Orthorhombic FeCuSn from first principles

FeCuSn was modelled from FeNiSi (P63/mmc) by replacing Ni by Cu, then replacing Si by Sn.

The geometry is from PBEsol (420 eV cutoff) under symmetry constraints. Single-point runs followed with the hybrid HSEsol. Values from the hybrid HSE06 and r2SCAN follow a separate relaxation.

Computing times, on virtual CPUs of a shared AMD EPYC server
Method | k-points | One run
PBEsol | 9×7×5 | 2.7 min on 1 CPU
r2SCAN | 9×7×5 | 80 s on 2 CPUs
HSEsol | 9×7×5 | 95 s on 16 CPUs
HSE06 | 9×7×5 | 86 s on 16 CPUs
PBEsol+DMFT (w2dynamics) | 10×10×8 | not given
One run is the wall time to compute the 12-atom cell from scratch, at fixed geometry with those k-points, plus any analysis of its bands, orbitals and charges, which differs between methods. DMFT's k-points and times are for primitive cells, which can have fewer atoms, and one run covers its bands and all the iterations of its loop.

The relaxed crystal lies within 0.1 Å of the higher symmetry P63/mmc. In a test of crystals so near a higher symmetry, about one in twenty had stopped over 1 meV per atom short of its minimum. HSE06 tends to make a metal's bands too wide and its moments too large, so a GGA is often nearer to measurement. HSEsol tends to make a metal's bands too wide and its moments too large, so a GGA is often nearer to measurement. HSEsol is HSE06's screened hybrid on PBEsol in place of PBE. The density of states is a broadened average over interpolated bands, and can be 20% or more from the value at the Fermi level itself. Bulk FeCuSn was computed with one antiparallel order, which can lower its symmetry. At its relaxed geometry under PBEsol, the parallel order ends about 75 meV per magnetic atom higher, and no other order was tried.

Property | PBEsol | HSE06 | r2SCAN | HSEsol
Formation energy (eV/atom) | 0.142 | 0.082 | 0.211 | n/a
Volume per atom (Å³) | 14.31 | 15.96 | 15.17 | n/a
Density of states within 0.4 eV of E_F (states/eV per atom) | 0.63 | 0.25 | 0.42 | 0.24

It has no band gap in PBEsol, and the states at the Fermi level are mainly Fe d. It has none in HSEsol or HSE06 either. The machine-learned potential SevenNet-0 has no result, as it relaxes the crystal to another structure. Dynamical mean-field theory (PBEsol+DMFT in w2dynamics; U = 6.6 eV and J = 0.82 eV on Fe d) describes the paramagnet at 600 K. Such results depend on U and J. The paramagnet is a metal whose quasiparticles are damped, so its mass enhancement is rough. It has a mass enhancement of 4.3 and unscreened d moments of up to 1.7 μB.

In PBEsol it is unstable against its elements.

The crystal is orthorhombic (Cmcm). Its 12-atom cell in extended XYZ format, in Å:
12
Lattice="-4.3135 0 0 0 0 -5.3007 0 -7.5107 0" pbc="T T T"
Sn 0 -5.019 -1.325
Sn -2.157 -6.247 -3.976
Sn -2.157 -1.264 -1.325
Sn 0 -2.492 -3.976
Fe 0 0 0
Fe 0 0 -2.65
Fe -2.157 -3.755 0
Fe -2.157 -3.755 -2.65
Cu 0 -4.982 -3.976
Cu -2.157 -6.284 -1.325
Cu -2.157 -1.227 -3.976
Cu 0 -2.528 -1.325